Relaxed structures: TaNbWRu

Films of TaNbWRu with (110) faces were cut to different thicknesses. Each has the bulk's composition, and bare surfaces. The in-plane lattice was held at the bulk's, and all atoms relaxed.

TaNbWRu (F-43m), relaxed in r2SCAN:
{"group": "F-43m", "cell": {"a": 6.383}, "sites": [["Nb", "4b", 0, 0, 0.5], ["Ru", "4d", 0.25, 0.25, 0.75], ["Ta", "4a", 0, 0, 0], ["W", "4c", 0.25, 0.25, 0.25]]}

TaNbWRu (F-43m), relaxed in PBEsol:
{"group": "F-43m", "cell": {"a": 6.344}, "sites": [["Nb", "4b", 0, 0, 0.5], ["Ru", "4d", 0.25, 0.25, 0.75], ["Ta", "4a", 0, 0, 0], ["W", "4c", 0.25, 0.25, 0.25]]}

The (110) surface of TaNbWRu (F-43m), 4.5 Å film, relaxed in r2SCAN:
8
Lattice="6.3831 0 0 0 4.5135 0 0 0 15.2424" pbc="T T F"
W 4.767 0 6.584
Nb 0.017 2.257 6.553
Ta 3.177 2.257 6.591
Ru 1.613 0 6.666
Ru 4.804 2.257 8.577
Nb 3.209 0 8.69
Ta 6.369 0 8.651
W 1.576 2.257 8.658

The (110) surface of TaNbWRu (F-43m), 4.5 Å film, relaxed in PBEsol:
8
Lattice="6.3436 0 0 0 4.4856 0 0 0 15.2424" pbc="T T F"
W 4.741 0 6.597
Nb 0.013 2.243 6.558
Ta 3.16 2.243 6.585
Ru 1.601 0 6.668
W 1.57 2.243 8.646
Ru 4.773 2.243 8.574
Nb 3.185 0 8.685
Ta 6.332 0 8.657

The (110) surface of TaNbWRu (F-43m), 6.7 Å film, relaxed in r2SCAN:
12
Lattice="6.3831 0 0 0 4.5135 0 0 0 17.4848" pbc="T T F"
W 4.785 0 6.54
Nb 0.007 2.257 6.516
Ta 3.178 2.257 6.541
Ru 1.61 0 6.638
Nb 3.218 0 8.742
Ta 6.359 0 8.742
W 1.591 2.257 8.742
Ru 4.779 2.257 8.742
Ru 1.61 0 10.847
W 4.785 0 10.945
Ta 3.178 2.257 10.944
Nb 0.007 2.257 10.968

The (110) surface of TaNbWRu (F-43m), 6.7 Å film, relaxed in PBEsol:
12
Lattice="6.3436 0 0 0 4.4856 0 0 0 17.4848" pbc="T T F"
W 4.755 0 6.55
Nb 0.003 2.243 6.536
Ta 3.159 2.243 6.55
Ru 1.6 0 6.646
Nb 3.201 0 8.742
Ta 6.32 0 8.742
W 1.585 2.243 8.742
Ru 4.75 2.243 8.742
Ru 1.6 0 10.838
W 4.755 0 10.935
Nb 0.003 2.243 10.949
Ta 3.159 2.243 10.935

The (110) surface of TaNbWRu (F-43m), 9.0 Å film, relaxed in r2SCAN:
16
Lattice="6.3831 0 0 0 4.5135 0 0 0 19.7273" pbc="T T F"
W 4.781 0 6.549
Ta 3.185 2.257 6.548
Nb 6.381 2.257 6.516
Ru 1.61 0 6.627
Nb 3.204 0 8.715
Ta 6.372 0 8.705
W 1.596 2.257 8.737
Ru 4.787 2.257 8.749
Ru 1.596 0 10.978
W 4.787 0 10.99
Nb 0.012 2.257 11.013
Ta 3.181 2.257 11.022
Ru 4.802 2.257 13.1
Nb 3.189 0 13.211
Ta 6.376 0 13.179
W 1.589 2.257 13.179

The (110) surface of TaNbWRu (F-43m), 9.0 Å film, relaxed in PBEsol:
16
Lattice="6.3436 0 0 0 4.4856 0 0 0 19.7273" pbc="T T F"
Nb 6.34 2.243 6.54
Ru 1.599 0 6.641
W 4.751 0 6.568
Ta 3.165 2.243 6.562
Nb 3.185 0 8.721
Ta 6.332 0 8.714
W 1.587 2.243 8.743
Ru 4.758 2.243 8.763
Ru 1.586 0 10.965
W 4.759 0 10.985
Nb 0.013 2.243 11.007
Ta 3.161 2.243 11.013
Ru 4.771 2.243 13.086
Nb 3.168 0 13.187
Ta 6.337 0 13.165
W 1.579 2.243 13.159
